Relaxed structures: Hf4ZrS6Se4

Hydrostatic pressure was applied to Hf4ZrS6Se4. The atoms and the lattice relaxed at each pressure.

Hf4ZrS6Se4 (P3m1), relaxed in rev-vdW-DF2 (VASP):
{"group": "P3m1", "cell": {"a": 3.669, "c": 29.815}, "sites": [["Hf", "1a", 0, 0, 0.2059], ["Hf", "1a", 0, 0, 0.3992], ["Hf", "1a", 0, 0, 0.6015], ["Hf", "1a", 0, 0, 0.803], ["S", "1b", "1/3", "2/3", 0.2529], ["S", "1b", "1/3", "2/3", 0.4471], ["S", "1b", "1/3", "2/3", 0.6486], ["S", "1b", "1/3", "2/3", 0.85], ["S", "1c", "2/3", "1/3", 0.3512], ["S", "1c", "2/3", "1/3", 0.9477], ["Se", "1b", "1/3", "2/3", 0.0513], ["Se", "1c", "2/3", "1/3", 0.1511], ["Se", "1c", "2/3", "1/3", 0.5468], ["Se", "1c", "2/3", "1/3", 0.7482], ["Zr", "1a", 0, 0, 0.9955]]}

Hf4ZrS6Se4 (P3m1), relaxed in r2SCAN+D3(BJ) (VASP):
{"group": "P3m1", "cell": {"a": 3.678, "c": 29.99}, "sites": [["Hf", "1a", 0, 0, 0.2058], ["Hf", "1a", 0, 0, 0.3991], ["Hf", "1a", 0, 0, 0.6015], ["Hf", "1a", 0, 0, 0.803], ["S", "1b", "1/3", "2/3", 0.2519], ["S", "1b", "1/3", "2/3", 0.4461], ["S", "1b", "1/3", "2/3", 0.6476], ["S", "1b", "1/3", "2/3", 0.8491], ["S", "1c", "2/3", "1/3", 0.3522], ["S", "1c", "2/3", "1/3", 0.9483], ["Se", "1b", "1/3", "2/3", 0.05], ["Se", "1c", "2/3", "1/3", 0.1523], ["Se", "1c", "2/3", "1/3", 0.548], ["Se", "1c", "2/3", "1/3", 0.7495], ["Zr", "1a", 0, 0, 0.9954]]}

Hf4ZrS6Se4 (P3m1), at 0.5 GPa, relaxed in HSE06+D3 (VASP):
{"group": "P3m1", "cell": {"a": 3.663, "c": 30.236}, "sites": [["Hf", "1a", 0, 0, 0.2054], ["Hf", "1a", 0, 0, 0.3993], ["Hf", "1a", 0, 0, 0.6015], ["Hf", "1a", 0, 0, 0.8027], ["S", "1b", "1/3", "2/3", 0.2512], ["S", "1b", "1/3", "2/3", 0.4459], ["S", "1b", "1/3", "2/3", 0.6474], ["S", "1b", "1/3", "2/3", 0.8486], ["S", "1c", "2/3", "1/3", 0.3526], ["S", "1c", "2/3", "1/3", 0.9492], ["Se", "1b", "1/3", "2/3", 0.0499], ["Se", "1c", "2/3", "1/3", 0.1523], ["Se", "1c", "2/3", "1/3", 0.5484], ["Se", "1c", "2/3", "1/3", 0.7497], ["Zr", "1a", 0, 0, 0.9959]]}

Hf4ZrS6Se4 (P3m1), at 0.5 GPa, relaxed in rev-vdW-DF2 (VASP):
{"group": "P3m1", "cell": {"a": 3.66, "c": 29.508}, "sites": [["Hf", "1a", 0, 0, 0.206], ["Hf", "1a", 0, 0, 0.3991], ["Hf", "1a", 0, 0, 0.6015], ["Hf", "1a", 0, 0, 0.803], ["S", "1b", "1/3", "2/3", 0.2536], ["S", "1b", "1/3", "2/3", 0.4476], ["S", "1b", "1/3", "2/3", 0.6491], ["S", "1b", "1/3", "2/3", 0.8506], ["S", "1c", "2/3", "1/3", 0.3506], ["S", "1c", "2/3", "1/3", 0.9471], ["Se", "1b", "1/3", "2/3", 0.0519], ["Se", "1c", "2/3", "1/3", 0.1506], ["Se", "1c", "2/3", "1/3", 0.5461], ["Se", "1c", "2/3", "1/3", 0.7477], ["Zr", "1a", 0, 0, 0.9955]]}

Hf4ZrS6Se4 (P3m1), at 0.5 GPa, relaxed in r2SCAN+D3(BJ) (VASP):
{"group": "P3m1", "cell": {"a": 3.669, "c": 29.656}, "sites": [["Hf", "1a", 0, 0, 0.2059], ["Hf", "1a", 0, 0, 0.3992], ["Hf", "1a", 0, 0, 0.6014], ["Hf", "1a", 0, 0, 0.8029], ["S", "1b", "1/3", "2/3", 0.2526], ["S", "1b", "1/3", "2/3", 0.4467], ["S", "1b", "1/3", "2/3", 0.6482], ["S", "1b", "1/3", "2/3", 0.8496], ["S", "1c", "2/3", "1/3", 0.3517], ["S", "1c", "2/3", "1/3", 0.9478], ["Se", "1b", "1/3", "2/3", 0.0507], ["Se", "1c", "2/3", "1/3", 0.1518], ["Se", "1c", "2/3", "1/3", 0.5474], ["Se", "1c", "2/3", "1/3", 0.7488], ["Zr", "1a", 0, 0, 0.9955]]}

Hf4ZrS6Se4 (P3m1), at 1 GPa, relaxed in HSE06+D3 (VASP):
{"group": "P3m1", "cell": {"a": 3.654, "c": 29.843}, "sites": [["Hf", "1a", 0, 0, 0.2055], ["Hf", "1a", 0, 0, 0.3992], ["Hf", "1a", 0, 0, 0.6014], ["Hf", "1a", 0, 0, 0.8027], ["S", "1b", "1/3", "2/3", 0.252], ["S", "1b", "1/3", "2/3", 0.4465], ["S", "1b", "1/3", "2/3", 0.648], ["S", "1b", "1/3", "2/3", 0.8493], ["S", "1c", "2/3", "1/3", 0.3519], ["S", "1c", "2/3", "1/3", 0.9486], ["Se", "1b", "1/3", "2/3", 0.0507], ["Se", "1c", "2/3", "1/3", 0.1517], ["Se", "1c", "2/3", "1/3", 0.5476], ["Se", "1c", "2/3", "1/3", 0.7489], ["Zr", "1a", 0, 0, 0.9959]]}

Hf4ZrS6Se4 (P3m1), at 1 GPa, relaxed in rev-vdW-DF2 (VASP):
{"group": "P3m1", "cell": {"a": 3.651, "c": 29.259}, "sites": [["Hf", "1a", 0, 0, 0.206], ["Hf", "1a", 0, 0, 0.3991], ["Hf", "1a", 0, 0, 0.6015], ["Hf", "1a", 0, 0, 0.803], ["S", "1b", "1/3", "2/3", 0.2541], ["S", "1b", "1/3", "2/3", 0.4481], ["S", "1b", "1/3", "2/3", 0.6496], ["S", "1b", "1/3", "2/3", 0.851], ["S", "1c", "2/3", "1/3", 0.3502], ["S", "1c", "2/3", "1/3", 0.9466], ["Se", "1b", "1/3", "2/3", 0.0524], ["Se", "1c", "2/3", "1/3", 0.1501], ["Se", "1c", "2/3", "1/3", 0.5456], ["Se", "1c", "2/3", "1/3", 0.7471], ["Zr", "1a", 0, 0, 0.9955]]}

Hf4ZrS6Se4 (P3m1), at 1 GPa, relaxed in r2SCAN+D3(BJ) (VASP):
{"group": "P3m1", "cell": {"a": 3.661, "c": 29.388}, "sites": [["Hf", "1a", 0, 0, 0.206], ["Hf", "1a", 0, 0, 0.3992], ["Hf", "1a", 0, 0, 0.6014], ["Hf", "1a", 0, 0, 0.8028], ["S", "1b", "1/3", "2/3", 0.2532], ["S", "1b", "1/3", "2/3", 0.4471], ["S", "1b", "1/3", "2/3", 0.6486], ["S", "1b", "1/3", "2/3", 0.85], ["S", "1c", "2/3", "1/3", 0.3512], ["S", "1c", "2/3", "1/3", 0.9473], ["Se", "1b", "1/3", "2/3", 0.0512], ["Se", "1c", "2/3", "1/3", 0.1514], ["Se", "1c", "2/3", "1/3", 0.5468], ["Se", "1c", "2/3", "1/3", 0.7482], ["Zr", "1a", 0, 0, 0.9954]]}

Hf4ZrS6Se4 (P3m1), at 2 GPa, relaxed in HSE06+D3 (VASP):
{"group": "P3m1", "cell": {"a": 3.638, "c": 29.255}, "sites": [["Hf", "1a", 0, 0, 0.2057], ["Hf", "1a", 0, 0, 0.3992], ["Hf", "1a", 0, 0, 0.6014], ["Hf", "1a", 0, 0, 0.8027], ["S", "1b", "1/3", "2/3", 0.2533], ["S", "1b", "1/3", "2/3", 0.4476], ["S", "1b", "1/3", "2/3", 0.649], ["S", "1b", "1/3", "2/3", 0.8503], ["S", "1c", "2/3", "1/3", 0.3509], ["S", "1c", "2/3", "1/3", 0.9474], ["Se", "1b", "1/3", "2/3", 0.0518], ["Se", "1c", "2/3", "1/3", 0.1507], ["Se", "1c", "2/3", "1/3", 0.5464], ["Se", "1c", "2/3", "1/3", 0.7478], ["Zr", "1a", 0, 0, 0.9958]]}

Hf4ZrS6Se4 (P3m1), at 2 GPa, relaxed in rev-vdW-DF2 (VASP):
{"group": "P3m1", "cell": {"a": 3.635, "c": 28.862}, "sites": [["Hf", "1a", 0, 0, 0.2062], ["Hf", "1a", 0, 0, 0.3992], ["Hf", "1a", 0, 0, 0.6015], ["Hf", "1a", 0, 0, 0.8029], ["S", "1b", "1/3", "2/3", 0.255], ["S", "1b", "1/3", "2/3", 0.4489], ["S", "1b", "1/3", "2/3", 0.6504], ["S", "1b", "1/3", "2/3", 0.8518], ["S", "1c", "2/3", "1/3", 0.3495], ["S", "1c", "2/3", "1/3", 0.9457], ["Se", "1b", "1/3", "2/3", 0.0532], ["Se", "1c", "2/3", "1/3", 0.1494], ["Se", "1c", "2/3", "1/3", 0.5448], ["Se", "1c", "2/3", "1/3", 0.7462], ["Zr", "1a", 0, 0, 0.9954]]}

Hf4ZrS6Se4 (P3m1), at 2 GPa, relaxed in r2SCAN+D3(BJ) (VASP):
{"group": "P3m1", "cell": {"a": 3.646, "c": 28.966}, "sites": [["Hf", "1a", 0, 0, 0.2061], ["Hf", "1a", 0, 0, 0.3992], ["Hf", "1a", 0, 0, 0.6014], ["Hf", "1a", 0, 0, 0.8028], ["S", "1b", "1/3", "2/3", 0.2541], ["S", "1b", "1/3", "2/3", 0.448], ["S", "1b", "1/3", "2/3", 0.6494], ["S", "1b", "1/3", "2/3", 0.8507], ["S", "1c", "2/3", "1/3", 0.3504], ["S", "1c", "2/3", "1/3", 0.9464], ["Se", "1b", "1/3", "2/3", 0.0521], ["Se", "1c", "2/3", "1/3", 0.1506], ["Se", "1c", "2/3", "1/3", 0.546], ["Se", "1c", "2/3", "1/3", 0.7474], ["Zr", "1a", 0, 0, 0.9954]]}
